Relaxed structures: Mg3CdZn2Se6

Shear strain was applied to Mg3CdZn2Se6 between [1-100] and [0001]. The strain is the decrease of the right angle between them, in hundredths of a radian. Indices refer to the conventional cell of the ordered crystal (P3m1). Only the atoms relaxed in the strained cells.

Mg3CdZn2Se6 (P3m1), relaxed in PBE (VASP):
{"group": "P3m1", "cell": {"a": 4.2, "c": 20.632}, "sites": [["Cd", "1b", "1/3", "2/3", 0.6646], ["Mg", "1a", 0, 0, 0.4931], ["Mg", "1b", "1/3", "2/3", 0.1671], ["Mg", "1c", "2/3", "1/3", 0.8411], ["Se", "1a", 0, 0, 0.3671], ["Se", "1a", 0, 0, 0.883], ["Se", "1b", "1/3", "2/3", 0.041], ["Se", "1b", "1/3", "2/3", 0.5352], ["Se", "1c", "2/3", "1/3", 0.2092], ["Se", "1c", "2/3", "1/3", 0.7156], ["Zn", "1a", 0, 0, 0.0034], ["Zn", "1c", "2/3", "1/3", 0.3296]]}

Mg3CdZn2Se6 (P3m1), +1.12% shear strain between [1-100] and [0001], relaxed in PBE (VASP):
{"group": "Cm", "cell": {"a": 7.274, "b": 4.2, "c": 20.632, "beta": 90.64}, "sites": [["Cd", "2a", 0.1662, 0.5, 0.6646], ["Mg", "2a", 0.1656, 0.5, 0.1671], ["Mg", "2a", 0.3316, 0, 0.8411], ["Mg", "2a", 0.4999, 0.5, 0.4931], ["Se", "2a", 0.001, 0, 0.3671], ["Se", "2a", 0.1676, 0.5, 0.5352], ["Se", "2a", 0.1676, 0.5, 0.041], ["Se", "2a", 0.3332, 0, 0.2092], ["Se", "2a", 0.3342, 0, 0.7156], ["Se", "2a", 0.4993, 0.5, 0.883], ["Zn", "2a", 0.0003, 0, 0.0034], ["Zn", "2a", 0.3336, 0, 0.3296]]}

Mg3CdZn2Se6 (P3m1), +2.25% shear strain between [1-100] and [0001], relaxed in PBE (VASP):
{"group": "Cm", "cell": {"a": 7.274, "b": 4.2, "c": 20.633, "beta": 91.29}, "sites": [["Cd", "2a", 0.1657, 0.5, 0.6646], ["Mg", "2a", 0.1644, 0.5, 0.1671], ["Mg", "2a", 0.3297, 0, 0.8411], ["Mg", "2a", 0.4999, 0.5, 0.4931], ["Se", "2a", 0.0022, 0, 0.3671], ["Se", "2a", 0.1686, 0.5, 0.5352], ["Se", "2a", 0.1686, 0.5, 0.041], ["Se", "2a", 0.333, 0, 0.2092], ["Se", "2a", 0.335, 0, 0.7156], ["Se", "2a", 0.4984, 0.5, 0.883], ["Zn", "2a", 0.0006, 0, 0.0034], ["Zn", "2a", 0.3339, 0, 0.3296]]}

Mg3CdZn2Se6 (P3m1), +3.38% shear strain between [1-100] and [0001], relaxed in PBE (VASP):
{"group": "Cm", "cell": {"a": 7.275, "b": 4.2, "c": 20.635, "beta": 91.94}, "sites": [["Cd", "2a", 0.1653, 0.5, 0.6646], ["Mg", "2a", 0.1633, 0.5, 0.1671], ["Mg", "2a", 0.3278, 0, 0.8411], ["Mg", "2a", 0.4998, 0.5, 0.4931], ["Se", "2a", 0.0034, 0, 0.3671], ["Se", "2a", 0.1695, 0.5, 0.041], ["Se", "2a", 0.1695, 0.5, 0.5352], ["Se", "2a", 0.3328, 0, 0.2092], ["Se", "2a", 0.3359, 0, 0.7156], ["Se", "2a", 0.4975, 0.5, 0.883], ["Zn", "2a", 0.0008, 0, 0.0034], ["Zn", "2a", 0.3344, 0, 0.3296]]}

Mg3CdZn2Se6 (P3m1), +3.38% shear strain between [1-100] and [0001], relaxed in r2SCAN (VASP):
{"group": "Cm", "cell": {"a": 7.195, "b": 4.154, "c": 20.438, "beta": 91.94}, "sites": [["Cd", "2a", 0.1646, 0.5, 0.6643], ["Mg", "2a", 0.0017, 0, 0.4926], ["Mg", "2a", 0.1633, 0.5, 0.1671], ["Mg", "2a", 0.3273, 0, 0.8414], ["Se", "2a", 0.0034, 0, 0.3666], ["Se", "2a", 0.1688, 0.5, 0.0412], ["Se", "2a", 0.1715, 0.5, 0.535], ["Se", "2a", 0.3329, 0, 0.2092], ["Se", "2a", 0.3355, 0, 0.7159], ["Se", "2a", 0.4971, 0.5, 0.8837], ["Zn", "2a", 0.3341, 0, 0.3292], ["Zn", "2a", 0.4998, 0.5, 0.0039]]}
